Crystal record: LiSbS2 (R-3m)

This crystal was modelled from LiSbSe2 (R-3m; itself made from MgS by substitution) by replacing Se by S.

How was it computed?
Structure relaxed by PBEsol in the program Quantum ESPRESSO. Also run on that structure: G0W0@PBE (VASP). Relaxed separately: the machine-learned potential PET-MAD-S 1.6.

Computing times, on virtual CPUs of a shared server
Method | k-points | One run
PBEsol (Quantum ESPRESSO) | 9×9×9 | 94 s on 1 CPU
r2SCAN+D3(BJ) (VASP) | 9×9×9 | not given
HSE06@PBE (GPAW) | 5×5×5 | not given
G0W0@PBE (VASP) | 4×4×4 | not given
PET-MAD-S 1.6 | n/a | under 1 s on 1 CPU
One run is the wall time to compute the 4-atom cell from scratch, at fixed geometry with those k-points, plus any analysis of its bands, orbitals and charges, which differs between methods.

The G0W0@PBE gap is rough, as its k-mesh is coarse. The formation energy's elemental references include the S8 molecule. In PBEsol, the valence edge lies off the points of symmetry and was only roughly located, which at times puts the hole mass 10% or more off.

Where are the atoms?
data_LiSbS2
_symmetry_space_group_name_H-M 'R-3m'
_symmetry_Int_Tables_number 166
_cell_length_a 3.848
_cell_length_b 3.848
_cell_length_c 18.509
_cell_angle_alpha 90
_cell_angle_beta 90
_cell_angle_gamma 120
loop_
_atom_site_label
_atom_site_fract_x
_atom_site_fract_y
_atom_site_fract_z
Li1 0 0 0
S1 0 0 0.2533
Sb1 0 0 0.5

What does the calculation predict?
Property | Method and value
Band gap (eV) | PBEsol gives 0.87, G0W0@PBE gives 1.40
Formation energy (eV/atom) | PBEsol gives −0.705, PET-MAD-S 1.6 gives −0.761
Volume per atom (Å³) | PBEsol gives 19.78, PET-MAD-S 1.6 gives 20.36
Bulk modulus (GPa) | PBEsol gives 49, PET-MAD-S 1.6 gives 45
Harmonic-mean electron mass (m_e) | PBEsol gives 0.265
Harmonic-mean hole mass (m_e) | PBEsol gives 0.86

In PBEsol the gap is nearly direct; the valence edge is mainly S p; the conduction edge is mainly Sb p and S s.

What has been measured?
A sample of this composition has been made, with a cell that fits C2/c (Huber et al., 2014).

What is known of its stability?
At 0 K, PBEsol finds no imaginary vibration at the zone centre, though PET-MAD-S 1.6 finds it unstable, with imaginary vibration at the zone centre (down to 45i cm⁻¹).